Computed properties of Pb6Sn4S6Te3Se (Cm)

Pb6Sn4S6Te3Se was derived from Pb3Sn2S3Se2 (R3m; itself made from PbS by substitution) by replacing 75% of the Se by Te in an ordered pattern.

VASP relaxed the cell in PBEsol, with PBE PAW potentials (S, Se, Sn_d, Te, Pb_d), a 450 eV cutoff, Gaussian smearing of 0.02 eV. That geometry also served for the hybrid HSE06 (VASP).

Computing times, on virtual CPUs of a shared Intel Xeon server
Method | k-points | One run
PBEsol (VASP) | 5×3×5 | 3.7 min on 6 CPUs
r2SCAN (VASP) | 5×3×5 | 6.7 min on 8 CPUs
TASK (VASP) | 5×3×5 | 23 min on 8 CPUs
HSE06 (VASP) | 3×2×3 | 16 min on 16 CPUs
One run is the wall time to compute the 20-atom cell from scratch, at fixed geometry with those k-points, plus any analysis of its bands, orbitals and charges, which differs between methods.

Spin-orbit coupling is left out of the properties listed below, though the crystal holds Pb and Te. The formation energy's elemental references include the S8 molecule.

The crystal is monoclinic (Cm). Its primitive cell in extended XYZ format, in Å:
20
Lattice="2.129 -3.6876 0 6.3882 3.6882 0.0039 -2.1213 1.2337 17.3542" pbc="T T T"
S -0.006 -0.004 15.684
S 4.247 -0.006 15.568
S 2.099 -1.246 8.744
S 4.256 2.457 8.673
S -0.007 -0.004 5.371
S 4.23 -0.016 5.398
Se 6.37 1.219 12.035
Te 2.126 1.228 12.055
Te 6.369 1.219 1.716
Te 2.128 1.229 1.677
Sn 6.396 1.234 17.158
Sn 2.166 1.251 17.099
Sn -0.03 -0.017 10.235
Sn 4.355 0.056 10.204
Pb 2.097 -1.248 13.975
Pb 4.339 2.505 13.89
Pb 6.424 1.25 7.002
Pb 2.125 1.227 7.035
Pb 4.26 2.46 3.729
Pb 2.152 -1.216 3.689

Method | Band gap (eV) | Formation energy (eV/atom) | Volume per atom (Å³)
PBEsol | 0.05 | −0.443 | 27.26
HSE06 | 0.39 | n/a | n/a

The PBEsol gap is so narrow that the bands may be crossed or inverted. TASK in the program VASP disagrees on the band gap, giving 0.83 eV.

At 0 K, the machine-learned potential PET-MAD-S 1.6 finds a vibration that is very soft or unstable. Its PBEsol energy of mixing from Pb3Sn2S3Se2 and Pb3Sn2S3Te2 in the R3m structure is +3 meV/atom.